Crystal record: BaCu2TiTe3Se (P1)

This crystal was built from BaCu2GeS3Se (P1) by replacing Ge by Ti, then replacing S by Te.

Our DFT code relaxed the cell in r2SCAN, with our DFT code's soft PAW datasets, plane waves to 500 eV, Gaussian smearing of 0.02 eV. That geometry also served for the hybrid HSE06 (VASP). A copy was also relaxed with PBEsol (our DFT code).

Computing times, on virtual CPUs of a shared AMD EPYC server
Method | k-points | One run
r2SCAN (our DFT code) | 4×5×4 | 2 min on 1 CPU
PBEsol (our DFT code) | 4×5×4 | 82 s on 1 CPU
r2SCAN+D3(BJ)-ATM (our DFT code) | 4×5×4 | 67 s on 1 CPU
M08-HX (VASP) | 3×3×3 | not given
HSE06 (VASP) | 3×3×3 | not given
One run is the wall time to compute the 8-atom cell from scratch, at fixed geometry with those k-points, plus any analysis of its bands, orbitals and charges, which differs between methods.

Spin-orbit coupling is left out of the properties listed below, though the crystal holds Te.

Band gap (eV): r2SCAN gives 0.91, HSE06 gives 1.53, PBEsol gives 0.70
Formation energy (eV/atom): r2SCAN gives −0.893, PBEsol gives −0.713
Volume per atom (Å³): r2SCAN gives 30.38, PBEsol gives 28.83
Bulk modulus (GPa): PBEsol gives 34
Harmonic-mean hole mass (m_e): r2SCAN gives 0.44, PBEsol gives 0.37
Shear modulus (GPa): PBEsol gives 15

In r2SCAN the valence edge is mainly Te p and Cu d; the conduction edge is mainly Ti d. M08-HX typically makes a semiconductor's gap 2.1 eV too wide. The hybrid M08-HX in the program VASP disagrees on the band gap, giving 3.92 eV. mBEEF in the program VASP has no result, as its relaxation didn't settle in 14 steps.

At 0 K, r2SCAN finds a vibration that is very soft or unstable, though PBEsol in the program VASP finds no imaginary vibration at the zone centre.

The crystal is triclinic (P1). Its primitive cell in fractional coordinates:
a, b, c = 7.054, 6.713, 6.812 Å; α, β, γ = 62.23°, 78.36°, 58.53°
Te 0.196 0.9074 0.5093
Te 0.52 0.0166 0.8895
Te 0.8862 0.5646 0.5151
Cu 0.3164 0.4533 0.5497
Cu 0.5504 0.6603 0.3192
Ti 0.5287 0.9793 0.521
Se 0.5073 0.3738 0.2238
Ba 0.0133 0.9807 0.0193